Relaxed structures: CdZn5O6

Biaxial strain was applied to CdZn5O6 in the (001) plane. Positive strain is tensile. Indices refer to the conventional cell of the ordered crystal (Pmm2). The atoms and the rest of the lattice relaxed, so that the only stress is the imposed one.

CdZn5O6 (Pmm2), +0.8% biaxial strain in the (001) plane, relaxed in PBE (VASP):
{"group": "Pmm2", "cell": {"a": 3.347, "b": 10.133, "c": 4.639}, "sites": [["Cd", "1d", 0.5, 0.5, 0.4924], ["O", "1b", 0, 0.5, 0.8061], ["O", "1c", 0.5, 0, 0.242], ["O", "2g", 0, 0.1621, 0.7433], ["O", "2h", 0.5, 0.3153, 0.2377], ["Zn", "1a", 0, 0, 0.9985], ["Zn", "2g", 0, 0.3231, 0.9992], ["Zn", "2h", 0.5, 0.1593, 0.5002]]}

CdZn5O6 (Pmm2), +1.6% biaxial strain in the (001) plane, relaxed in PBE (VASP):
{"group": "Pmm2", "cell": {"a": 3.373, "b": 10.213, "c": 4.579}, "sites": [["Cd", "1d", 0.5, 0.5, 0.4919], ["O", "1b", 0, 0.5, 0.8073], ["O", "1c", 0.5, 0, 0.2419], ["O", "2g", 0, 0.162, 0.7433], ["O", "2h", 0.5, 0.3154, 0.2375], ["Zn", "1a", 0, 0, 0.9985], ["Zn", "2g", 0, 0.323, 0.9992], ["Zn", "2h", 0.5, 0.1593, 0.5003]]}

CdZn5O6 (Pmm2), +2.4% biaxial strain in the (001) plane, relaxed in PBE (VASP):
{"group": "Pmm2", "cell": {"a": 3.4, "b": 10.294, "c": 4.518}, "sites": [["Cd", "1d", 0.5, 0.5, 0.4913], ["O", "1b", 0, 0.5, 0.8085], ["O", "1c", 0.5, 0, 0.2419], ["O", "2g", 0, 0.1619, 0.7432], ["O", "2h", 0.5, 0.3154, 0.2372], ["Zn", "1a", 0, 0, 0.9985], ["Zn", "2g", 0, 0.323, 0.9992], ["Zn", "2h", 0.5, 0.1594, 0.5003]]}

CdZn5O6 (Pmm2), +2.4% biaxial strain in the (001) plane, other dimensions held, relaxed in PBE (VASP):
{"group": "Pmm2", "cell": {"a": 3.4, "b": 10.294, "c": 4.698}, "sites": [["Cd", "1d", 0.5, 0.5, 0.4943], ["O", "1b", 0, 0.5, 0.8049], ["O", "1c", 0.5, 0, 0.2425], ["O", "2g", 0, 0.1622, 0.7435], ["O", "2h", 0.5, 0.3158, 0.2377], ["Zn", "1a", 0, 0, 0.9978], ["Zn", "2g", 0, 0.3232, 0.9999], ["Zn", "2h", 0.5, 0.1597, 0.4991]]}
